Relaxed structures: Ti2Pd

Films of Ti2Pd with (101) faces were cut to different thicknesses. Each has the bulk's composition, and bare surfaces. The in-plane lattice was held at the bulk's, and all atoms relaxed.

The (101) surface of Ti2Pd (I4/mmm), 5.9 Å film, relaxed in r2SCAN:
6
Lattice="3.1015 0 0 -1.5507 5.2047 0 0 0 17.9206" pbc="T T F"
Ti 1.551 1.266 6.672
Pd 1.551 4.345 7.356
Ti 0 2.312 8.587
Ti 1.551 0.071 9.333
Pd 1.551 3.243 10.565
Ti 0 1.117 11.249

The (101) surface of Ti2Pd (I4/mmm), 5.9 Å film, relaxed in PBEsol:
6
Lattice="3.0865 0 0 -1.5432 5.1341 0 0 0 17.9206" pbc="T T F"
Ti 1.543 1.3 6.686
Pd 1.543 4.292 7.34
Ti 0 2.289 8.608
Ti 1.543 0.062 9.312
Pd 1.543 3.193 10.581
Ti 0 1.051 11.235

The (101) surface of Ti2Pd (I4/mmm), 8.8 Å film, relaxed in r2SCAN:
9
Lattice="3.1015 0 0 -1.5507 5.2047 0 0 0 20.8643" pbc="T T F"
Ti 1.551 1.142 6.636
Pd 1.551 4.352 7.473
Ti 0 2.27 8.466
Ti 1.551 0.138 9.42
Pd 1.551 3.324 10.432
Ti 0 1.304 11.444
Ti 0 4.377 12.398
Pd 1.551 2.295 13.391
Ti 0 0.301 14.229

The (101) surface of Ti2Pd (I4/mmm), 8.8 Å film, relaxed in PBEsol:
9
Lattice="3.0865 0 0 -1.5432 5.1341 0 0 0 20.8643" pbc="T T F"
Ti 1.543 1.181 6.652
Pd 1.543 4.313 7.479
Ti 0 2.254 8.482
Ti 1.543 0.147 9.42
Pd 1.543 3.279 10.432
Ti 0 1.276 11.444
Ti 0 4.303 12.382
Pd 1.543 2.244 13.386
Ti 0 0.242 14.212

The (101) surface of Ti2Pd (I4/mmm), 11.8 Å film, relaxed in r2SCAN:
12
Lattice="3.1015 0 0 -1.5507 5.2047 0 0 0 23.8081" pbc="T T F"
Ti 1.551 1.164 6.625
Pd 1.551 4.342 7.452
Ti 0 2.268 8.473
Ti 1.551 0.114 9.393
Pd 1.551 3.299 10.478
Ti 0 1.279 11.4
Ti 0 4.428 12.408
Pd 1.551 2.408 13.33
Ti 0 0.388 14.415
Ti 0 3.439 15.336
Pd 1.551 1.364 16.357
Ti 1.551 4.543 17.183

The (101) surface of Ti2Pd (I4/mmm), 11.8 Å film, relaxed in PBEsol:
12
Lattice="3.0865 0 0 -1.5432 5.1341 0 0 0 23.8081" pbc="T T F"
Ti 1.543 1.218 6.653
Pd 1.543 4.313 7.459
Ti 0 2.263 8.502
Ti 1.543 0.128 9.398
Pd 1.543 3.265 10.497
Ti 0 1.257 11.398
Ti 0 4.372 12.41
Pd 1.543 2.364 13.311
Ti 0 0.367 14.41
Ti 0 3.366 15.306
Pd 1.543 1.316 16.349
Ti 1.543 4.411 17.155

The (101) surface of Ti2Pd (I4/mmm), 14.7 Å film, relaxed in r2SCAN:
15
Lattice="3.1015 0 0 -1.5507 5.2047 0 0 0 26.7519" pbc="T T F"
Ti 1.551 1.16 6.626
Pd 1.551 4.326 7.436
Ti 0 2.257 8.475
Ti 1.551 0.098 9.385
Pd 1.551 3.276 10.485
Ti 0 1.261 11.399
Ti 0 4.398 12.39
Pd 1.551 2.383 13.376
Ti 0 0.368 14.362
Ti 0 3.505 15.353
Pd 1.551 1.49 16.267
Ti 1.551 4.669 17.367
Ti 0 2.509 18.277
Pd 1.551 0.44 19.315
Ti 1.551 3.606 20.126

The (101) surface of Ti2Pd (I4/mmm), 14.7 Å film, relaxed in PBEsol:
15
Lattice="3.0865 0 0 -1.5432 5.1341 0 0 0 26.7519" pbc="T T F"
Ti 1.543 1.216 6.662
Pd 1.543 4.304 7.455
Ti 0 2.26 8.511
Ti 1.543 0.12 9.4
Pd 1.543 3.249 10.51
Ti 0 1.25 11.409
Ti 0 4.346 12.399
Pd 1.543 2.351 13.376
Ti 0 0.355 14.353
Ti 0 3.452 15.343
Pd 1.543 1.452 16.242
Ti 1.543 4.581 17.352
Ti 0 2.441 18.241
Pd 1.543 0.398 19.296
Ti 1.543 3.485 20.09
